C4H9NO2Te (P-1)

C4H9NO2Te was built from C4H9NO2S (P-1) by replacing S by Te.

How was it computed?
Structure relaxed by HSE06+D3 in the program VASP. Also run on that structure: G0W0@PBEsol (VASP).

Computing times, on virtual CPUs of a shared Intel Xeon server
Method | k-points | One run
HSE06+D3 (VASP) | 3×3×1 | not given
r2SCAN+D3(BJ) (our DFT code) | 5×4×2 | 3 min on 2 CPUs
SCAN+rVV10 (VASP) | 5×4×2 | not given
r2SCAN+D3(BJ)-ATM (our DFT code) | 5×4×2 | 85 s on 1 CPU
r2SCANh (VASP) | 3×3×1 | not given
G0W0@PBEsol (VASP) | 3×2×1 | not given
evGW@r2SCAN (VASP) | 3×2×1 | not given
G0W0+BSE (VASP) | 4×4×2 | not given
One run is the wall time to compute the 34-atom cell from scratch, at fixed geometry with those k-points, plus any analysis of its bands, orbitals and charges, which differs between methods. Semilocal runs correct the energies, forces and stresses of HSE06+D3 (VASP) for a coarse k-mesh, and a single run's time leaves them out. The time of a method with +BSE in its name includes its semilocal bands and screening, but not the run whose gap it borrows.

An atom moved by 0.9 Å as the cell relaxed, so its bonds may not be those that it was built with. The G0W0@PBEsol gap is rough, as its basis and k-mesh aren't fully converged. Spin-orbit coupling is left out of the properties listed below, though the crystal holds Te. HSE06+D3 (VASP): In tests on layered crystals, this functional mostly had a layer's own lattice within 1%, but put the layers 2 to 3% too far apart. The HSE06+D3 k-mesh is coarse, which can put its gap about 0.1 eV off.

Where are the atoms?
data_C4H9NO2Te
_symmetry_space_group_name_H-M 'P-1'
_symmetry_Int_Tables_number 2
_cell_length_a 5.219
_cell_length_b 5.491
_cell_length_c 12.531
_cell_angle_alpha 77.83
_cell_angle_beta 89.08
_cell_angle_gamma 72.05
loop_
_atom_site_label
_atom_site_fract_x
_atom_site_fract_y
_atom_site_fract_z
H1 0.3254 0.2172 0.7838
H2 0.2627 0.2254 0.4973
H3 0.2885 0.4932 0.4086
H4 0.4963 0.1898 0.4037
H5 0.3286 0.5427 0.097
H6 0.2834 0.6543 0.2199
H7 0.0798 0.2128 0.1781
H8 0.4076 0.1508 0.2321
H9 0.0892 0.5907 0.6536
C1 0.2046 0.5558 0.1678
C2 0.0716 0.9877 0.3796
C3 0.2016 0.2854 0.2262
C4 0.1036 0.261 0.342
N1 0.3011 0.2946 0.4171
O1 0.2861 0.7985 0.3981
O2 0.1635 0.0278 0.6138
Te1 0.1796 0.1819 0.9025

What does the calculation predict?
Method | Band gap (eV) | Volume per atom (Å³)
HSE06+D3 | 3.62 | 9.81
G0W0@PBEsol | 4.75 | n/a

In HSE06+D3 the gap is indirect. evGW@r2SCAN tends to overestimate gaps. The self-consistent evGW@r2SCAN in the program VASP gives a band gap of 5.67 eV. rVV10 in our DFT code disagrees on the band gap, giving 2.37 eV. The machine-learned potential SevenNet-0+D3(BJ) has no result, as it relaxes the parent to another structure. Excitons were added by the Bethe-Salpeter equation (G0W0+BSE, in VASP), on r2SCAN bands moved rigidly to the gap of G0W0@PBEsol. In tests, such excitons' binding energies lay 10 to 90% above those of published calculations. The ions are held still. In a polar crystal their screening weakens the real binding, at times severalfold if it is well under 1 eV. The equation's k-mesh and limited bands can put its refractive index 5% off, or 10% near the absorption edge. Too narrow a borrowed gap puts the excitons too low by as much, and an index too high. In G0W0+BSE, the lowest direct exciton's binding energy is 1.73 eV, the lowest bright exciton's energy is 3.35 eV and the mean refractive index at 589 nm is 1.78. The binding energy counts from the smallest direct gap, and that exciton is bright.